Relaxed structures: C

The amount of Si in a sheet of pure C was varied, by putting it in place of one C atom in cells of 54, 32 and 18 atoms. In each cell the atoms and the in-plane lattice relaxed.

A sheet of C, relaxed in PBE (GPAW):
2
Lattice="2.4654 0 0 -1.2327 2.1351 0 0 0 13" pbc="T T F"
C 0 0 6.5
C 1.233 0.712 6.5

Si substituting for C in a sheet of C, 1.85% Si, relaxed in PBE (GPAW):
54
Lattice="0 12.8474 0 -11.1261 -6.4237 0 0 0 13" pbc="T T F"
C -6.171 -2.138 6.314
C -7.406 -1.424 6.291
C -9.888 -0.011 6.314
C -7.415 -0.002 6.272
C -11.124 0.701 6.336
C -8.651 0.702 6.291
C -6.188 0.717 6.291
C -6.187 2.144 6.314
C -4.952 2.859 6.336
C -4.951 4.285 6.314
C -3.715 5 6.291
C -3.706 6.422 6.272
C -1.234 6.412 6.314
C -4.934 7.141 6.291
C -2.47 7.125 6.291
C -4.934 8.568 6.314
C -6.17 9.282 6.336
C -8.64 -2.131 6.354
C -9.886 -1.433 6.367
C -4.94 -1.425 6.367
C -4.958 0.002 6.354
C -11.124 2.119 6.424
C -8.647 2.124 6.354
C -3.724 2.15 6.424
C -7.42 2.854 6.367
C -2.481 4.293 6.354
C -6.182 4.998 6.367
C -1.236 4.99 6.367
C -6.163 6.426 6.354
C -2.475 8.548 6.354
C -7.398 8.573 6.424
C -3.702 9.277 6.367
C -8.629 -3.545 6.475
C -11.124 -2.151 6.464
C -3.74 0.719 6.475
C -9.877 2.821 6.475
C -2.493 2.879 6.475
C -7.422 4.285 6.464
C -7.382 7.143 6.475
C -1.245 9.244 6.475
C -3.7 10.708 6.464
C -9.841 -4.238 6.741
C -11.124 -3.558 6.687
C -2.533 0.016 6.741
C -1.281 2.185 6.741
C -9.871 4.217 6.741
C -8.64 4.988 6.687
C -8.588 6.44 6.741
C -1.25 10.641 6.741
C -2.481 11.412 6.687
C -1.393 0.804 7.022
C -11.124 4.811 7.022
C -9.729 7.227 7.022
Si -11.124 6.422 7.766

Si substituting for C in a sheet of C, 3.12% Si, relaxed in PBE (GPAW):
32
Lattice="9.9339 0 0 -4.9669 8.603 0 0 0 13" pbc="T T F"
Si 9.92 0.005 5.428
C 1.377 0.808 6.171
C 8.53 0.808 6.171
C 4.953 7.002 6.171
C 2.521 0.019 6.428
C 7.386 0.019 6.428
C 1.267 2.193 6.428
C 8.64 2.193 6.428
C 3.699 6.405 6.428
C 6.208 6.405 6.428
C -0.013 2.881 6.457
C -2.489 7.17 6.457
C 2.463 7.17 6.457
C -0.013 4.304 6.593
C -1.256 5.023 6.627
C 1.229 5.023 6.627
C -1.257 6.458 6.593
C 1.23 6.458 6.593
C -0.013 7.175 6.627
C 4.953 0.001 6.686
C 3.732 0.725 6.654
C 6.175 0.725 6.654
C 3.718 2.159 6.698
C 6.189 2.159 6.698
C 2.483 2.888 6.654
C 4.954 2.873 6.736
C 7.424 2.888 6.654
C 2.467 4.308 6.686
C 4.953 4.299 6.698
C 7.44 4.308 6.686
C 3.705 5.004 6.654
C 6.202 5.004 6.654

Si substituting for C in a sheet of C, 5.56% Si, relaxed in PBE (GPAW):
18
Lattice="7.5437 0 0 -3.7719 6.5331 0 0 0 13" pbc="T T F"
C 3.768 0.73 6.34
C 3.768 2.179 6.33
C 2.513 2.903 6.34
C 5.022 2.903 6.34
C -0.004 4.357 6.434
C 2.549 0.011 6.453
C 4.987 0.011 6.453
C 1.281 2.207 6.453
C 6.255 2.207 6.453
C -0.004 2.908 6.462
C 2.499 4.319 6.453
C 5.036 4.319 6.453
C -1.259 5.081 6.462
C 1.25 5.081 6.462
C 1.395 0.809 6.638
C 6.141 0.809 6.638
C 3.768 4.919 6.638
Si 7.54 0.001 7.306
